Crystal record: Ag3Si (Pmm2)

Ag3Si was derived from Cu3Si (Pmm2) by replacing Cu by Ag.

The geometry is from PBEsol (our DFT code, 420 eV cutoff) under symmetry constraints. Values from the hybrid HSE06 (our DFT code), the machine-learned potential PET-MAD-S 1.6 and r2SCAN (VASP) follow a separate relaxation.

Computing times, on virtual CPUs of a shared AMD EPYC server
Method | k-points | One run
PBEsol (our DFT code) | 15×10×9 | 56 s on 1 CPU
mBEEF (VASP) | 15×10×9 | not given
r2SCAN (VASP) | 15×10×9 | not given
HISS (our DFT code) | 12×8×7 | 63 s on 4 CPUs
HSE06 (our DFT code) | 12×8×7 | 55 s on 4 CPUs
PET-MAD-S 1.6 | n/a | under 1 s on 1 CPU
One run is the wall time to compute the 4-atom cell from scratch, at fixed geometry with those k-points, plus any analysis of its bands, orbitals and charges, which differs between methods.

A machine-learned potential finds that this structure, once disturbed, distorts and gains at least 43 meV per atom. HSE06 tends to make a metal's bands too wide and its moments too large, so a GGA is often nearer to measurement. The density of states is a broadened average over interpolated bands, and can be 20% or more from the value at the Fermi level itself.

Property | PBEsol | HSE06 | PET-MAD-S 1.6 | r2SCAN
Formation energy (eV/atom) | 0.126 | 0.209 | 0.214 | 0.226
Volume per atom (Å³) | 16.16 | 16.98 | 16.67 | 16.76
Bulk modulus (GPa) | 118 | n/a | 97 | n/a
Density of states at E_F (states/eV per atom) | 0.30 | 0.24 | n/a | 0.27
Shear modulus (GPa) | 21 | n/a | 17 | n/a
Debye temperature from elasticity (K) | 205 | n/a | 185 | n/a

It has no band gap in PBEsol. It has none in HISS or HSE06 either.

At 0 K, PBEsol finds no imaginary vibration at the zone centre, though PET-MAD-S 1.6 finds it unstable, with imaginary vibration in a supercell of 64 atoms (down to 167i cm⁻¹). In PBEsol it is unstable against its elements.

data_Ag3Si
_symmetry_space_group_name_H-M 'Pmm2'
_symmetry_Int_Tables_number 25
_cell_length_a 2.866
_cell_length_b 4.515
_cell_length_c 4.996
_cell_angle_alpha 90
_cell_angle_beta 90
_cell_angle_gamma 90
loop_
_atom_site_label
_atom_site_fract_x
_atom_site_fract_y
_atom_site_fract_z
Si1 0.5 0.5 0.8287
Ag1 0 0 0.0026
Ag2 0 0.5 0.3322
Ag3 0.5 0 0.5161